Relaxed structures: In2ZrF6

The amount of Tl in In2ZrF6 was varied, by putting it in place of one In atom in cells of 27 and 18 atoms. In each cell the atoms and the lattice relaxed.

In2ZrF6 (P-3m1), relaxed in rVV10:
{"group": "P-3m1", "cell": {"a": 6.15, "c": 4.852}, "sites": [["F", "6i", 0.1583, 0.3167, 0.7634], ["In", "2d", "1/3", "2/3", 0.3833], ["Zr", "1a", 0, 0, 0]]}

Tl substituting for In in In2ZrF6 (P-3m1), 16.7% Tl, relaxed in r2SCAN+rVV10:
{"group": "R3", "cell": {"a": 10.542, "c": 14.488}, "sites": [["F", "9b", 0.0044, 0.1757, 0.2562], ["F", "9b", 0.006, 0.4944, 0.4121], ["F", "9b", 0.153, 0.4839, 0.5854], ["F", "9b", 0.1553, 0.3341, 0.0811], ["F", "9b", 0.1626, 0.3388, 0.4125], ["F", "9b", 0.1643, 0.4954, 0.2589], ["In", "3a", 0, 0, 0.1406], ["In", "3a", 0, 0, 0.4738], ["In", "9b", 0.0058, 0.6675, 0.5295], ["Tl", "3a", 0, 0, 0.7785], ["Zr", "9b", 0.0008, 0.3341, 0]]}

Tl substituting for In in In2ZrF6 (P-3m1), 16.7% Tl, relaxed in rVV10:
{"group": "R3", "cell": {"a": 10.643, "c": 14.525}, "sites": [["F", "9b", 0.0019, 0.1744, 0.5885], ["F", "9b", 0.0026, 0.4929, 0.7456], ["F", "9b", 0.1556, 0.4883, 0.9201], ["F", "9b", 0.1582, 0.3345, 0.4139], ["F", "9b", 0.1601, 0.3347, 0.7462], ["F", "9b", 0.1624, 0.4937, 0.5909], ["In", "3a", 0, 0, 0.4608], ["In", "3a", 0, 0, 0.7942], ["In", "9b", 0.0053, 0.6671, 0.8739], ["Tl", "3a", 0, 0, 0.1073], ["Zr", "9b", 0.0015, 0.3343, 0.3335]]}

Tl substituting for In in In2ZrF6 (P-3m1), 25% Tl, relaxed in r2SCAN+rVV10:
18
Lattice="6.0768 0 0 -3.0384 5.2626 0 0 0 9.5991" pbc="T T T"
Zr 0 0 0.028
F 1.439 0.831 1.139
F 4.638 0.831 1.139
F 3.038 3.601 1.139
In 0 3.508 1.855
Tl 3.038 1.754 3.122
F 0 1.661 3.632
F -1.6 4.432 3.632
F 1.6 4.432 3.632
Zr 0 0 4.783
F 1.46 0.843 5.89
F 4.617 0.843 5.89
F 3.038 3.577 5.89
In 0 3.508 6.801
In 3.038 1.754 7.677
F 0 1.66 8.447
F -1.601 4.433 8.447
F 1.601 4.433 8.447

Tl substituting for In in In2ZrF6 (P-3m1), 25% Tl, relaxed in rVV10:
18
Lattice="6.1418 0 0 -3.0709 5.3189 0 0 0 9.6523" pbc="T T T"
Zr 0 0 0.009
F 1.462 0.844 1.131
F 4.68 0.844 1.131
F 3.071 3.631 1.131
In 0 3.546 1.766
Tl 3.071 1.773 3.207
F 0 1.685 3.667
F -1.612 4.477 3.667
F 1.612 4.477 3.667
Zr 0 0 4.821
F 1.474 0.851 5.942
F 4.668 0.851 5.942
F 3.071 3.617 5.942
In 0 3.546 6.664
In 3.071 1.773 7.89
F 0 1.685 8.49
F -1.612 4.476 8.49
F 1.612 4.476 8.49
